Trigonal HfZr2CN2 from first principles

The starting structure is that of ZrN (Fm-3m), with 1/3 of the N replaced by C and 1/3 of the Zr replaced by Hf in one ordered arrangement.

How was it computed?
VASP relaxed the cell in PBE, with PBE PAW potentials (C, N, Zr_sv, Hf_pv), a 520 eV cutoff, Gaussian smearing of 0.1 eV. A copy was also relaxed with the machine-learned potential MACE-MPA-0.

Computing times, on virtual CPUs of a shared server
Method | k-points | One run
PBE (VASP) | 12×12×4 | 89 s on 1 CPU
revTPSS (VASP) | 12×12×4 | 6.1 min on 1 CPU
MACE-MPA-0 | n/a | under 1 s on 1 CPU
One run is the wall time to compute the 6-atom cell from scratch, at fixed geometry with those k-points, plus any analysis of its bands, orbitals and charges, which differs between methods.

The density of states is a broadened average over interpolated bands, and can be 20% or more from the value at the Fermi level itself. The formation energy's elemental references include diamond-cubic C.

Where are the atoms?
The crystal is trigonal (P3m1). Its primitive cell in fractional coordinates:
a, b, c = 3.267, 3.267, 7.984 Å; α, β, γ = 90°, 90°, 120°
C 0 0 0.9956
N 0.6667 0.3333 0.3383
N 0.3333 0.6667 0.6665
Zr 0.3333 0.6667 0.1649
Zr 0 0 0.4993
Hf 0.6667 0.3333 0.8355

What does the calculation predict?
Property | Method and value
Formation energy (eV/atom) | PBE gives −1.530, MACE-MPA-0 gives −1.528
Volume per atom (Å³) | PBE gives 12.30, MACE-MPA-0 gives 12.28
Bulk modulus (GPa) | MACE-MPA-0 gives 259
Density of states at E_F (states/eV per atom) | PBE gives 0.31

It has no band gap in PBE.

What is known of its stability?
At 0 K, MACE-MPA-0 finds no imaginary vibration in a supercell of 24 atoms.